Relaxed structures: Ga3P2As

One point defect at a time was put into Ga3P2As: P vacancy (site 2 of 3); Ga-on-P antisite (site 3 of 3). The perfect cell has 24 atoms. Its lattice was held, and the atoms relaxed.

A neutral P vacancy (site 2 of 3) in Ga3P2As (C222), 24-atom cell, relaxed in r2SCAN:
23
Lattice="5.5199 0 5.5256 -5.5199 0 5.5256 2.7599 -8.2832 0" pbc="T T T"
Ga 1.38 -4.142 1.316
As 2.838 -5.599 2.629
As -0.078 -2.684 2.629
P 0.017 -8.239 2.761
P 2.743 -0.044 2.761
Ga 1.421 -6.894 4.123
Ga 1.339 -1.389 4.123
Ga 4.146 -4.167 4.16
Ga -1.386 -4.117 4.16
P 0.05 -5.5 5.49
P 2.71 -2.783 5.49
P 0 0 5.532
P 5.477 -5.552 5.567
P -2.717 -2.732 5.567
Ga -1.283 -7.078 6.683
Ga 4.043 -1.205 6.683
Ga 4.117 -6.919 6.942
Ga -1.357 -1.365 6.942
Ga 1.38 -4.142 6.953
As 2.69 -5.624 8.426
As 0.07 -2.659 8.426
Ga 1.264 -7.101 9.862
Ga 1.496 -1.182 9.862

A neutral P vacancy (site 2 of 3) in Ga3P2As (C222), 24-atom cell, relaxed in PBEsol:
23
Lattice="5.5103 0 5.5115 -5.5103 0 5.5115 2.7551 -8.263 0" pbc="T T T"
Ga 1.378 -4.131 1.311
As 2.852 -5.598 2.595
As -0.097 -2.665 2.595
P 0.02 -8.219 2.756
P 2.736 -0.044 2.756
Ga 1.43 -6.871 4.103
Ga 4.148 -4.164 4.138
Ga -1.393 -4.099 4.138
Ga 1.325 -1.392 4.103
P 0.057 -5.474 5.464
P 2.698 -2.789 5.464
P 0 0 5.52
P 5.466 -5.544 5.558
P -2.711 -2.719 5.558
Ga -1.274 -7.088 6.621
Ga 4.029 -1.175 6.621
Ga 4.104 -6.898 6.934
Ga -1.349 -1.365 6.934
Ga 1.378 -4.131 6.953
As 2.666 -5.631 8.431
As 0.089 -2.632 8.431
Ga 1.269 -7.134 9.89
Ga 1.487 -1.129 9.89

A neutral Ga-on-P antisite (site 3 of 3) in Ga3P2As (C222), 24-atom cell, relaxed in r2SCAN:
24
Lattice="5.5199 0 5.5256 -5.5199 0 5.5256 2.7599 -8.2832 0" pbc="T T T"
Ga 1.374 -4.141 1.318
As -0.007 -2.728 2.737
As 2.75 -5.545 2.763
P 2.762 -0.02 2.787
Ga 1.384 -7.028 4.169
Ga 4.148 -4.169 4.2
Ga -1.411 -4.042 4.221
Ga 1.432 -1.394 4.17
P 8.251 -8.254 5.514
Ga -0.009 -5.547 5.497
P 5.52 -5.546 5.527
P 2.795 -2.762 5.518
P -2.811 -2.687 5.525
P 0.044 -0.048 5.529
Ga -1.371 -7.002 6.923
Ga 4.174 -6.936 6.892
Ga 1.413 -4.075 6.871
Ga -1.409 -1.349 6.894
Ga 4.117 -1.343 6.859
As 2.772 -5.515 8.292
As -0.006 -2.744 8.304
P 2.765 -0.026 8.263
Ga 1.344 -6.911 9.677
Ga 1.377 -1.304 9.69

A neutral Ga-on-P antisite (site 3 of 3) in Ga3P2As (C222), 24-atom cell, relaxed in PBEsol:
24
Lattice="5.5103 0 5.5115 -5.5103 0 5.5115 2.7551 -8.263 0" pbc="T T T"
Ga 1.371 -4.132 1.312
As -0.007 -2.722 2.73
As 2.743 -5.532 2.757
P 2.758 -0.02 2.781
Ga 1.382 -7.015 4.159
Ga 4.141 -4.161 4.191
Ga -1.41 -4.029 4.215
Ga 1.433 -1.393 4.161
P 8.235 -8.23 5.499
Ga -0.008 -5.535 5.482
P 5.51 -5.535 5.513
P 2.793 -2.757 5.504
P -2.809 -2.676 5.513
P 0.046 -0.049 5.515
Ga 1.408 -4.068 6.848
Ga 4.11 -1.338 6.838
Ga -1.367 -6.985 6.906
Ga 4.167 -6.919 6.875
Ga -1.407 -1.344 6.876
P 2.76 -0.027 8.241
As 2.769 -5.497 8.272
As -0.005 -2.739 8.283
Ga 1.341 -6.893 9.651
Ga 1.373 -1.295 9.665
